Relaxed structures: Mg5AgZn2

One point defect at a time was put into Mg5AgZn2: Mg vacancy (14-fold site); Ag vacancy; O interstitial. The perfect cell has 32 atoms. Its lattice was held, and the atoms relaxed.

Mg5AgZn2 (Fmmm), relaxed in r2SCAN:
{"group": "Fmmm", "cell": {"a": 9.976, "b": 9.976, "c": 12.465}, "sites": [["Ag", "8f", 0.25, 0.25, 0.25], ["Mg", "8e", 0.25, 0.25, 0], ["Mg", "16m", 0, 0.1669, 0.1498], ["Mg", "16n", 0.1674, 0, 0.35], ["Zn", "8g", 0.126, 0, 0], ["Zn", "8h", 0, 0.1258, 0.5]]}

Mg5AgZn2 (Fmmm), relaxed in PBEsol:
{"group": "Fmmm", "cell": {"a": 9.944, "b": 9.944, "c": 12.431}, "sites": [["Ag", "8f", 0.25, 0.25, 0.25], ["Mg", "8e", 0.25, 0.25, 0], ["Mg", "16m", 0, 0.1674, 0.1506], ["Mg", "16n", 0.1668, 0, 0.3496], ["Zn", "8g", 0.126, 0, 0], ["Zn", "8h", 0, 0.1262, 0.5]]}

A neutral Mg vacancy (14-fold site) in Mg5AgZn2 (Fmmm), 32-atom cell, relaxed in r2SCAN:
{"group": "C2/m", "cell": {"a": 9.976, "b": 12.465, "c": 9.976, "beta": 90.0}, "sites": [["Ag", "4g", 0, 0.2631, 0], ["Ag", "4h", 0, 0.2513, 0.5], ["Mg", "2b", 0, 0.5, 0], ["Mg", "2c", 0, 0, 0.5], ["Mg", "2d", 0, 0.5, 0.5], ["Mg", "8j", 0.0796, 0.1528, 0.7568], ["Mg", "8j", 0.0863, 0.3526, 0.2515], ["Mg", "8j", 0.2388, 0.1489, 0.0789], ["Mg", "8j", 0.2487, 0.1492, 0.4167], ["Zn", "4i", 0.1197, 0, 0.2453], ["Zn", "4i", 0.1272, 0.5, 0.7541], ["Zn", "4i", 0.2414, 0, 0.8775], ["Zn", "4i", 0.2442, 0, 0.6258]]}

A neutral Mg vacancy (14-fold site) in Mg5AgZn2 (Fmmm), 32-atom cell, relaxed in PBEsol:
{"group": "C2/m", "cell": {"a": 9.944, "b": 12.431, "c": 9.944, "beta": 90.0}, "sites": [["Ag", "4g", 0, 0.2647, 0], ["Ag", "4h", 0, 0.2526, 0.5], ["Mg", "2b", 0, 0.5, 0], ["Mg", "2c", 0, 0, 0.5], ["Mg", "2d", 0, 0.5, 0.5], ["Mg", "8j", 0.0796, 0.1552, 0.7567], ["Mg", "8j", 0.0871, 0.3533, 0.2512], ["Mg", "8j", 0.2372, 0.1496, 0.0789], ["Mg", "8j", 0.2476, 0.1498, 0.4164], ["Zn", "4i", 0.1174, 0, 0.2439], ["Zn", "4i", 0.1283, 0.5, 0.754], ["Zn", "4i", 0.2374, 0, 0.8785], ["Zn", "4i", 0.2433, 0, 0.6258]]}

A neutral Ag vacancy in Mg5AgZn2 (Fmmm), 32-atom cell, relaxed in r2SCAN:
{"group": "C222", "cell": {"a": 9.976, "b": 12.465, "c": 9.976}, "sites": [["Ag", "2a", 0, 0, 0], ["Ag", "2c", 0, 0.5, 0.5], ["Ag", "2d", 0, 0, 0.5], ["Mg", "4g", 0, 0.2457, 0], ["Mg", "4h", 0, 0.2507, 0.5], ["Mg", "8l", 0.0843, 0.0996, 0.7492], ["Mg", "8l", 0.0853, 0.3997, 0.7507], ["Mg", "8l", 0.2484, 0.0997, 0.415], ["Mg", "8l", 0.2498, 0.3996, 0.0831], ["Zn", "4k", 0.25, 0.25, 0.6226], ["Zn", "4k", 0.25, 0.25, 0.8771], ["Zn", "8l", 0.1227, 0.2528, 0.2486]]}

A neutral Ag vacancy in Mg5AgZn2 (Fmmm), 32-atom cell, relaxed in PBEsol:
{"group": "C222", "cell": {"a": 9.944, "b": 12.431, "c": 9.944}, "sites": [["Ag", "2a", 0, 0, 0], ["Ag", "2c", 0, 0.5, 0.5], ["Ag", "2d", 0, 0, 0.5], ["Mg", "4g", 0, 0.2447, 0], ["Mg", "4h", 0, 0.2507, 0.5], ["Mg", "8l", 0.0845, 0.0989, 0.7491], ["Mg", "8l", 0.0848, 0.4003, 0.7515], ["Mg", "8l", 0.2485, 0.4004, 0.083], ["Mg", "8l", 0.2487, 0.0991, 0.4152], ["Zn", "4k", 0.25, 0.25, 0.6226], ["Zn", "4k", 0.25, 0.25, 0.8773], ["Zn", "8l", 0.1227, 0.2521, 0.2488]]}

A neutral O interstitial in Mg5AgZn2 (Fmmm), 32-atom cell, relaxed in r2SCAN:
33
Lattice="-3.527 3.527 6.2327 3.527 -3.527 6.2327 7.054 7.054 0" pbc="T T T"
Mg 3.536 3.538 0.008
Mg 7.043 7.045 0.008
Mg 2.309 1.218 1.863
Mg 4.736 5.845 1.858
Ag 3.565 3.522 3.083
Ag 7.059 7.016 3.083
Mg 2.269 5.8 4.327
Mg 4.781 8.312 4.327
Mg 2.315 -1.184 4.353
Mg 4.711 1.212 4.353
Mg 1.164 2.363 4.366
Mg 5.904 4.677 4.356
Zn 4.405 6.176 5.949
Zn 4.419 -0.892 6.148
Zn 2.63 7.951 6.067
Mg 0.018 0.01 6.182
Zn 2.651 0.876 6.172
Mg 3.517 3.509 6.182
Zn -0.875 2.611 6.345
Zn 6.134 2.678 6.316
Zn 0.916 4.402 6.345
Zn 7.903 4.447 6.316
Mg 2.397 -1.161 8.068
Mg 4.688 1.13 8.068
Mg 1.224 2.303 8.126
Mg 5.694 4.887 8.115
Mg 2.47 5.901 8.093
Mg 4.68 8.111 8.093
O 4.322 6.259 8.745
Ag 0.155 0.061 9.427
Ag 3.466 3.372 9.427
Mg 2.428 1.099 10.673
Mg 4.632 5.95 10.653

A neutral O interstitial in Mg5AgZn2 (Fmmm), 32-atom cell, relaxed in PBEsol:
33
Lattice="-3.5156 3.5156 6.2154 3.5156 -3.5156 6.2154 7.0311 7.0311 0" pbc="T T T"
Mg 3.524 3.526 0.008
Mg 7.021 7.023 0.008
Mg 2.313 1.203 1.867
Mg 4.713 5.833 1.866
Ag 3.547 3.51 3.075
Ag 7.037 7 3.075
Mg 2.309 -1.181 4.336
Mg 4.697 1.207 4.336
Mg 1.166 2.35 4.344
Mg 5.89 4.656 4.328
Mg 2.277 5.796 4.304
Mg 4.751 8.27 4.304
Zn 4.398 6.149 5.959
Zn 4.406 -0.891 6.142
Zn 2.619 7.928 6.066
Mg 0.016 0.008 6.17
Zn 2.64 0.875 6.164
Mg 3.507 3.499 6.17
Zn -0.874 2.602 6.306
Zn 6.113 2.667 6.297
Zn 0.914 4.389 6.306
Zn 7.88 4.434 6.297
Mg 2.385 -1.158 8.057
Mg 4.673 1.131 8.057
Mg 1.211 2.305 8.111
Mg 5.693 4.854 8.106
Mg 2.44 5.875 8.076
Mg 4.672 8.106 8.076
O 4.305 6.241 8.699
Ag 0.149 0.057 9.403
Ag 3.458 3.367 9.403
Mg 2.415 1.1 10.628
Mg 4.62 5.926 10.616
